Relaxed structures: Zr2Ta4C5Si

In Zr2Ta4C5Si, one Ta atom in 8 (6-fold site) was replaced by Mn or Nb. All runs used one cell of 24 atoms, in which the atoms and the lattice relaxed.

Zr2Ta4C5Si (Pm), relaxed in HSE06:
{"group": "Pm", "cell": {"a": 5.599, "b": 3.195, "c": 8.631, "beta": 96.4}, "sites": [["C", "1a", 0.0145, 0, 0.5], ["C", "1a", 0.3771, 0, 0.7885], ["C", "1a", 0.6205, 0, 0.1743], ["C", "1b", 0.1384, 0.5, 0.1899], ["C", "1b", 0.5137, 0.5, 0.4938], ["Si", "1b", 0.9241, 0.5, 0.8428], ["Ta", "1a", 0.3247, 0, 0.3336], ["Ta", "1a", 0.6902, 0, 0.6371], ["Ta", "1a", 0.9347, 0, 0.0723], ["Ta", "1b", 0.2242, 0.5, 0.633], ["Zr", "1b", 0.4204, 0.5, 0.9872], ["Zr", "1b", 0.8174, 0.5, 0.3475]]}

Mn substituting for Ta (6-fold site) in Zr2Ta4C5Si (Pm), 1 in 8, spin-polarized, relaxed in r2SCAN:
24
Lattice="0 -6.4003 0 -5.6254 -3.2001 0.3086 0.4376 3.2001 -8.6452" pbc="T T T"
Ta 0.097 0 -8.128
Ta 0.156 -3.2 -7.875
C -1.631 0 -7.142
C -1.735 -3.2 -7.006
C -4.46 -4.766 -6.741
C -4.46 -1.634 -6.741
Zr -0.757 -4.805 -5.573
Ta -3.507 -3.2 -5.555
Zr -0.757 -1.596 -5.573
Mn -3.419 0 -5.624
C -2.552 -4.762 -4.198
C 0.19 -3.2 -4.227
C -2.552 -1.638 -4.198
C -5.33 -3.2 -4.042
Ta -1.673 0 -3.122
Ta -4.256 -4.817 -2.942
Ta -1.614 -3.2 -2.866
Ta -4.256 -1.583 -2.942
C -3.416 -6.4 -1.634
C -3.457 -3.2 -1.65
Si -0.429 -5.003 -1.329
Si -0.429 -1.397 -1.329
Zr -3.189 -7.998 0.044
Zr -3.189 -4.802 0.044

Mn substituting for Ta (6-fold site) in Zr2Ta4C5Si (Pm), 1 in 8, spin-polarized, relaxed in PBEsol:
24
Lattice="0 -6.3575 0 -5.5203 -3.1787 0.3177 0.4465 3.1787 -8.5884" pbc="T T T"
Ta 0.073 0 -7.993
Ta 0.154 -3.179 -7.867
C -1.709 -3.179 -6.966
C -1.708 0 -6.995
C -4.346 -4.77 -6.665
C -4.346 -1.587 -6.665
Zr -0.733 -4.771 -5.552
Zr -0.733 -1.586 -5.552
Mn -3.355 0 -5.562
Ta -3.426 -3.179 -5.491
C -2.49 -4.767 -4.204
C -2.49 -1.59 -4.204
C -5.225 -3.179 -4.004
C -5.27 -6.357 -3.949
Ta -1.588 0 -3.077
Ta -4.154 -4.787 -2.928
Ta -1.572 -3.179 -2.922
Ta -4.154 -1.57 -2.928
C -3.354 -6.357 -1.614
C -3.382 -3.179 -1.62
Si -0.373 -4.866 -1.316
Si -0.373 -1.492 -1.316
Zr -3.166 -7.935 0.069
Zr -3.166 -4.78 0.069

Mn substituting for Ta (6-fold site) in Zr2Ta4C5Si (Pm), 1 in 8, spin-polarized, relaxed in HSE06:
24
Lattice="0 -6.3893 0 -5.6193 -3.1947 0.2775 0.3913 3.1947 -8.611" pbc="T T T"
Ta 0.064 0 -8.127
Ta 0.129 -3.195 -7.837
C -1.644 0 -7.131
C -1.757 -3.195 -6.981
C -4.488 -4.74 -6.767
C -4.488 -1.649 -6.767
Zr -0.773 -4.795 -5.554
Ta -3.53 -3.195 -5.561
Zr -0.773 -1.594 -5.554
Mn -3.44 0 -5.616
C -2.564 -4.736 -4.188
C 0.164 -3.195 -4.207
C -2.564 -1.653 -4.188
C -5.352 -3.195 -4.052
Ta -1.698 0 -3.136
Ta -4.27 -4.807 -2.947
Ta -4.27 -1.582 -2.947
Ta -1.632 -3.195 -2.849
C -3.467 -6.389 -1.606
C -3.508 -3.195 -1.644
Si -0.473 -5.031 -1.331
Si -0.473 -1.358 -1.331
Zr -3.156 -7.985 0.02
Zr -3.156 -4.794 0.02

Nb substituting for Ta (6-fold site) in Zr2Ta4C5Si (Pm), 1 in 8, relaxed in r2SCAN:
24
Lattice="0 -6.4268 0 -5.6189 -3.2134 0.3203 0.4564 3.2134 -8.6269" pbc="T T T"
Ta 0.069 -3.213 -7.963
Ta 0.058 0 -8.012
C -1.756 -3.213 -7
C -1.736 0 -7.024
C -4.47 -4.804 -6.723
C -4.47 -1.623 -6.723
Zr -0.727 -4.821 -5.568
Zr -0.727 -1.606 -5.568
Nb -3.484 -6.427 -5.539
Ta -3.486 -3.213 -5.545
C -2.501 -4.802 -4.194
C -2.501 -1.625 -4.194
C -5.327 -6.427 -3.971
C -5.306 -3.213 -3.998
Ta -1.579 -3.213 -2.991
Ta -1.595 0 -3.035
Ta -4.203 -4.821 -2.922
Ta -4.203 -1.606 -2.922
C -3.391 -6.427 -1.635
C -3.394 -3.213 -1.635
Si -0.364 -4.862 -1.333
Si -0.364 -1.565 -1.333
Zr -3.249 -8.034 0.075
Zr -3.249 -4.82 0.075

Nb substituting for Ta (6-fold site) in Zr2Ta4C5Si (Pm), 1 in 8, relaxed in PBEsol:
24
Lattice="0 -6.3794 0 -5.5646 -3.1897 0.3239 0.459 3.1897 -8.5982" pbc="T T T"
Ta 0.064 0 -7.984
Ta 0.072 -3.19 -7.944
C -1.743 -3.19 -6.971
C -1.728 0 -6.989
C -4.42 -4.773 -6.698
C -4.42 -1.607 -6.698
Zr -0.716 -4.785 -5.559
Zr -0.716 -1.594 -5.559
Nb -3.451 -6.379 -5.506
Ta -3.453 -3.19 -5.51
C -2.47 -4.77 -4.191
C -2.47 -1.609 -4.191
C -5.267 -6.379 -3.964
C -5.25 -3.19 -3.985
Ta -1.55 -3.19 -3.003
Ta -1.561 0 -3.04
Ta -4.152 -4.786 -2.908
Ta -4.152 -1.593 -2.908
C -3.372 -6.379 -1.606
C -3.378 -3.19 -1.605
Si -0.349 -4.819 -1.333
Si -0.349 -1.561 -1.333
Zr -3.218 -7.974 0.096
Zr -3.218 -4.785 0.096

Nb substituting for Ta (6-fold site) in Zr2Ta4C5Si (Pm), 1 in 8, relaxed in HSE06:
24
Lattice="0 -6.3984 0 -5.5914 -3.1992 0.3263 0.4639 3.1992 -8.6146" pbc="T T T"
Ta 0.075 -3.199 -7.952
Ta 0.064 0 -7.993
C -1.741 -3.199 -6.986
C -1.725 0 -7.005
C -4.445 -4.786 -6.703
C -4.445 -1.612 -6.703
Zr -0.72 -4.8 -5.563
Zr -0.72 -1.598 -5.563
Nb -3.466 -6.398 -5.517
Ta -3.468 -3.199 -5.522
C -2.479 -4.784 -4.193
C -2.479 -1.614 -4.193
C -5.294 -6.398 -3.969
C -5.277 -3.199 -3.992
Ta -1.56 -3.199 -3.004
Ta -1.574 0 -3.042
Ta -4.169 -4.8 -2.91
Ta -4.169 -1.598 -2.91
C -3.384 -6.398 -1.618
C -3.387 -3.199 -1.619
Si -0.35 -4.836 -1.332
Si -0.35 -1.562 -1.332
Zr -3.232 -7.998 0.081
Zr -3.232 -4.798 0.081
